Relaxed structures: AuCu5Sn6

The amount of In in AuCu5Sn6 was varied, by putting it in place of one Sn atom (site 3 of 3) in cells of 36 and 12 atoms. In each cell the atoms and the lattice relaxed.

In substituting for Sn (site 3 of 3) in AuCu5Sn6 (P-3m1), 5.56% In, relaxed in PBE (VASP):
{"group": "P31m", "cell": {"a": 7.304, "c": 15.61}, "sites": [["Au", "3c", 0, 0.3342, 0.5002], ["Cu", "3c", 0, 0.3332, 0.0001], ["Cu", "3c", 0, 0.3334, 0.1625], ["Cu", "3c", 0, 0.3346, 0.8374], ["Cu", "3c", 0, 0.335, 0.3248], ["Cu", "3c", 0, 0.3353, 0.6754], ["In", "1a", 0, 0, 0.5951], ["Sn", "1a", 0, 0, 0.2442], ["Sn", "1a", 0, 0, 0.9187], ["Sn", "2b", "1/3", "2/3", 0.2433], ["Sn", "2b", "1/3", "2/3", 0.595], ["Sn", "2b", "1/3", "2/3", 0.9191], ["Sn", "3c", 0, 0.6668, 0.081], ["Sn", "3c", 0, 0.6683, 0.7559], ["Sn", "3c", 0, 0.6683, 0.4052]]}

In substituting for Sn (site 3 of 3) in AuCu5Sn6 (P-3m1), 16.7% In, relaxed in PBE (VASP):
12
Lattice="4.2119 0 0 -2.106 3.6476 0 0 0 15.5728" pbc="T T T"
Cu 0 0 0
Sn 2.106 1.216 1.277
Cu 0 0 2.535
Sn 0 2.432 3.812
Cu 0 0 5.055
In 2.106 1.216 6.312
Au 0 0 7.777
Sn 0 2.432 9.256
Cu 0 0 10.512
Sn 2.106 1.216 11.77
Cu 0 0 13.037
Sn 0 2.432 14.307
